Relaxed structures: Ru7Al3

Hydrostatic pressure was applied to Ru7Al3. The atoms and the lattice relaxed at each pressure.

Ru7Al3 (C2/m), at 2 GPa, relaxed in r2SCAN (VASP):
{"group": "C2/m", "cell": {"a": 12.498, "b": 4.307, "c": 5.183, "beta": 104.37}, "sites": [["Al", "2c", 0, 0, 0.5], ["Al", "4i", 0.1991, 0, 0.2985], ["Ru", "2a", 0, 0, 0], ["Ru", "4i", 0.091, 0.5, 0.9159], ["Ru", "4i", 0.103, 0.5, 0.4177], ["Ru", "4i", 0.1999, 0, 0.805]]}

Ru7Al3 (C2/m), at 2 GPa, relaxed in PBEsol (Quantum ESPRESSO):
{"group": "C2/m", "cell": {"a": 12.433, "b": 4.291, "c": 5.162, "beta": 104.29}, "sites": [["Al", "2c", 0, 0, 0.5], ["Al", "4i", 0.199, 0, 0.2978], ["Ru", "2a", 0, 0, 0], ["Ru", "4i", 0.0907, 0.5, 0.9163], ["Ru", "4i", 0.1029, 0.5, 0.4183], ["Ru", "4i", 0.1998, 0, 0.8055]]}

Ru7Al3 (C2/m), at 4 GPa, relaxed in r2SCAN (VASP):
{"group": "C2/m", "cell": {"a": 12.468, "b": 4.297, "c": 5.17, "beta": 104.37}, "sites": [["Al", "2c", 0, 0, 0.5], ["Al", "4i", 0.1991, 0, 0.2985], ["Ru", "2a", 0, 0, 0], ["Ru", "4i", 0.0911, 0.5, 0.9157], ["Ru", "4i", 0.1031, 0.5, 0.4178], ["Ru", "4i", 0.1999, 0, 0.8048]]}

Ru7Al3 (C2/m), at 4 GPa, relaxed in PBEsol (Quantum ESPRESSO):
{"group": "C2/m", "cell": {"a": 12.403, "b": 4.281, "c": 5.149, "beta": 104.3}, "sites": [["Al", "2c", 0, 0, 0.5], ["Al", "4i", 0.199, 0, 0.2979], ["Ru", "2a", 0, 0, 0], ["Ru", "4i", 0.0908, 0.5, 0.9161], ["Ru", "4i", 0.103, 0.5, 0.4184], ["Ru", "4i", 0.1998, 0, 0.8054]]}

Ru7Al3 (C2/m), at 8 GPa, relaxed in r2SCAN (VASP):
{"group": "C2/m", "cell": {"a": 12.411, "b": 4.276, "c": 5.145, "beta": 104.38}, "sites": [["Al", "2c", 0, 0, 0.5], ["Al", "4i", 0.1989, 0, 0.2986], ["Ru", "2a", 0, 0, 0], ["Ru", "4i", 0.0912, 0.5, 0.9153], ["Ru", "4i", 0.1033, 0.5, 0.418], ["Ru", "4i", 0.1999, 0, 0.8046]]}

Ru7Al3 (C2/m), at 8 GPa, relaxed in PBEsol (Quantum ESPRESSO):
{"group": "C2/m", "cell": {"a": 12.346, "b": 4.261, "c": 5.125, "beta": 104.31}, "sites": [["Al", "2c", 0, 0, 0.5], ["Al", "4i", 0.1988, 0, 0.2979], ["Ru", "2a", 0, 0, 0], ["Ru", "4i", 0.091, 0.5, 0.9158], ["Ru", "4i", 0.1032, 0.5, 0.4185], ["Ru", "4i", 0.1998, 0, 0.8051]]}
